Trigonal Ca3ScCrO6 from first principles

The starting structure is that of Ca3ScCoO6 (R-3c), with Co replaced by Cr.

Method
VASP relaxed the atoms and the lattice in PBE+U, with PBE PAW potentials (O, Ca_pv, Sc_sv, Cr_pv), a 520 eV cutoff, Gaussian smearing of 0.05 eV, U = 3.7 eV on Cr d and 4×4×4 k-points along the computed cell's own vectors. r2SCAN was run once at that geometry, with no U, from the same starting spins. Its potential for Cr has the 3p shell in the core. The spins are collinear and spin–orbit coupling is left out, so no moment has an orbital part. An atom's moment is the part within a sphere round it, so the atoms' moments needn't add up to the cell's. In a test, such moments on V to Ni lay typically 0.2 to 0.4 μB from measured ordered moments. In a test, a search of spin orders like the one below ended with antiparallel spins for three in four known antiferromagnets, and with parallel ones for seven in eight ferromagnets.

Computing times, on virtual CPUs of a shared Intel Xeon server
Method | k-points | Work | Runs | Total CPU time
PBE+U (VASP) | 4×4×4 | 1 cell of 22 atoms, relaxed | 5 | 72 min
r2SCAN (VASP) | 4×4×4 | 1 cell of 22 atoms, fixed geometry | 1 | 29 min
A total includes any relaxation, mostly from another method's geometry, and further runs for band edges, spin states, other properties or references, whose cells and meshes can differ.

The PBE+U formation energy is against the pure elements, each relaxed by the same method but with no U on Cr. It includes the fitted corrections of Wang et al. (2021) that the Materials Project uses: −0.687 eV for each O and −1.999 eV for each Cr. In a test on known compounds, such values lay typically 0.05 eV per atom from measured enthalpies, and over 0.18 in one case of ten. It doesn't show whether the crystal is stable against other compounds.

Structure
The crystal is trigonal (R-3c). Its 22-atom cell in fractional coordinates:
a, b, c = 6.484, 6.484, 6.484 Å; α, β, γ = 92.07°, 92.07°, 92.07°
O 0.958 0.294 0.0936
O 0.042 0.706 0.9064
O 0.9064 0.042 0.706
O 0.294 0.0936 0.958
O 0.542 0.4064 0.206
O 0.706 0.9064 0.042
O 0.5936 0.794 0.458
O 0.206 0.542 0.4064
O 0.4064 0.206 0.542
O 0.458 0.5936 0.794
O 0.0936 0.958 0.294
O 0.794 0.458 0.5936
Ca 0.75 0.1122 0.3878
Ca 0.1122 0.3878 0.75
Ca 0.3878 0.75 0.1122
Ca 0.6122 0.25 0.8878
Ca 0.8878 0.6122 0.25
Ca 0.25 0.8878 0.6122
Sc 0.25 0.25 0.25
Sc 0.75 0.75 0.75
Cr 0.5 0.5 0.5
Cr 0 0 0

Spin moments in μB, in the same order of atoms:
PBE+U: 0.01 0.01 0.01 0.01 −0.01 0.01 −0.01 −0.01 −0.01 −0.01 0.01 −0.01 0.00 0.00 0.00 0.00 0.00 0.00 0.00 0.00 2.85 −2.85
r2SCAN: 0.00 0.00 0.00 0.00 0.00 0.00 0.00 0.00 0.00 0.00 0.00 0.00 0.00 0.00 0.00 0.00 0.00 0.00 0.00 0.00 2.77 −2.77

Results
Property | Method and value
Net spin moment of the 22-atom cell | PBE+U gives 0.00 μB, r2SCAN gives 0.00 μB
Formation energy | PBE+U gives −3.249 eV/atom
Volume | PBE+U gives 12.36 Å³ per atom

In PBE+U the state given has antiparallel spins that cancel, and a gap at the computed k-points. Its spins started with sizes of 4 μB on Cr. The crystal was first relaxed from a start with parallel spins, and one other pattern of signs was then tried at that geometry. That lay 6 meV per atom of Cr below the first state, so it was relaxed in its turn and is the one given. The first had parallel spins, with a net moment of 6.00 μB for this cell. So small a difference leaves the true order open. The relaxation kept the symmetry of the atoms and their starting spins. Any distortions of under 0.02 Å were then averaged out.